Relaxed structures: MoCrS4

One point defect at a time was put into MoCrS4: S vacancy (next to 3 Cr); Cr-on-S antisite (next to 3 Cr); Mo vacancy. The perfect cell has 24 atoms. Its lattice was held, and the atoms relaxed.

MoCrS4 (P-6m2), relaxed in rVV10:
{"group": "P-6m2", "cell": {"a": 3.154, "c": 12.293}, "sites": [["Cr", "1c", "1/3", "2/3", 0], ["Mo", "1b", 0, 0, 0.5], ["S", "2g", 0, 0, 0.1187], ["S", "2h", "1/3", "2/3", 0.3701]]}

A neutral S vacancy (next to 3 Cr) in MoCrS4 (P-6m2), 24-atom cell, spin-polarized, relaxed in rVV10 (doubtful):
{"group": "P3m1", "cell": {"a": 6.307, "c": 12.293}, "sites": [["Cr", "1c", "2/3", "1/3", 0.0017], ["Cr", "3d", 0.1806, 0.3612, 0.9951], ["Mo", "1a", 0, 0, 0.5002], ["Mo", "3d", 0.0001, 0.5001, 0.4998], ["S", "1a", 0, 0, 0.9048], ["S", "1c", "2/3", "1/3", 0.3699], ["S", "1c", "2/3", "1/3", 0.6293], ["S", "3d", 0.0002, 0.5001, 0.1203], ["S", "3d", 0.1663, 0.3326, 0.37], ["S", "3d", 0.1666, 0.3331, 0.6299], ["S", "3d", 0.5025, 0.005, 0.8759]]}

A neutral Cr-on-S antisite (next to 3 Cr) in MoCrS4 (P-6m2), 24-atom cell, spin-polarized, relaxed in rVV10 (doubtful):
{"group": "P3m1", "cell": {"a": 6.307, "c": 12.293}, "sites": [["Cr", "1a", 0, 0, 0.1921], ["Cr", "1c", "2/3", "1/3", 0.0003], ["Cr", "3d", 0.1703, 0.3406, 0.9988], ["Mo", "1a", 0, 0, 0.4958], ["Mo", "3d", 0.5004, 0.0007, 0.4932], ["S", "1a", 0, 0, 0.8898], ["S", "1c", "2/3", "1/3", 0.3635], ["S", "1c", "2/3", "1/3", 0.6238], ["S", "3d", 0.0021, 0.501, 0.8798], ["S", "3d", 0.1649, 0.3298, 0.363], ["S", "3d", 0.1672, 0.3345, 0.6243], ["S", "3d", 0.5008, 0.0016, 0.1192]]}
